Al4Te3O3 (Cm)

This crystal was built from Al2S3 (I41md) by replacing 50% of the S by Te in an ordered pattern, then replacing S by O.

The geometry is from HSE06 (VASP, 520 eV cutoff) under symmetry constraints. Single-point runs followed with the hybrid DSH (VASP). Values from r2SCAN (VASP) and the machine-learned potential MACE-MPA-0 follow a separate relaxation.

Computing times, on virtual CPUs of a shared Intel Xeon server
Method | k-points | One run
HSE06 (VASP) | 3×3×3 | 4.8 min on 12 CPUs
r2SCAN (VASP) | 5×5×5 | 5.9 min on 1 CPU
DSH (VASP) | 3×3×3 | 4.2 min on 8 CPUs
MACE-MPA-0 | n/a | under 1 s on 1 CPU
One run is the wall time to compute the 10-atom cell from scratch, at fixed geometry with those k-points, plus any analysis of its bands, orbitals and charges, which differs between methods. One run of DSH (VASP) leaves out the run for its permittivity. Semilocal runs correct the energies, forces and stresses of HSE06 (VASP) for a coarse k-mesh, and a single run's time leaves them out.

The DSH k-mesh misses a band edge, which was reached by a step of 0.18 eV along the r2SCAN bands. Spin-orbit coupling is left out of the properties listed below, though the crystal holds Te. DSH is the doubly screened hybrid on PBE, with full exact exchange at short range, a share 1/ε∞ at long range, and a range that follows from the valence electrons' density. By the cell's electronic permittivity in PBEsol, 1/ε∞ is 16.2%. The HSE06 k-mesh is coarse, which can put its gap about 0.05 eV off.

data_Al4Te3O3
_symmetry_space_group_name_H-M 'Cm'
_symmetry_Int_Tables_number 8
_cell_length_a 10.785
_cell_length_b 6.873
_cell_length_c 6.68
_cell_angle_alpha 90
_cell_angle_beta 119.5
_cell_angle_gamma 90
loop_
_atom_site_label
_atom_site_fract_x
_atom_site_fract_y
_atom_site_fract_z
Al1 0.0168 0 0.8082
Al2 0.2785 0.2135 0.7927
Al3 0.9809 0 0.173
Te1 0.6105 0 0.7025
Te2 0.835 0 0.3709
O1 0.2065 0 0.8812
O2 0.4557 0.3187 0.9517
Te3 0.2552 0 0.449

Property | Method and value
Band gap (eV) | HSE06 gives 2.36, r2SCAN gives 1.96, DSH gives 2.64
Formation energy (eV/atom) | HSE06 gives −1.611, r2SCAN gives −1.669, MACE-MPA-0 gives −1.560
Volume per atom (Å³) | HSE06 gives 21.55, r2SCAN gives 21.65, MACE-MPA-0 gives 22.10
Bulk modulus (GPa) | MACE-MPA-0 gives 49
Harmonic-mean electron mass (m_e) | r2SCAN gives 0.342

In HSE06 the gap is indirect.

At 0 K, MACE-MPA-0 finds no imaginary vibration in a supercell of 80 atoms.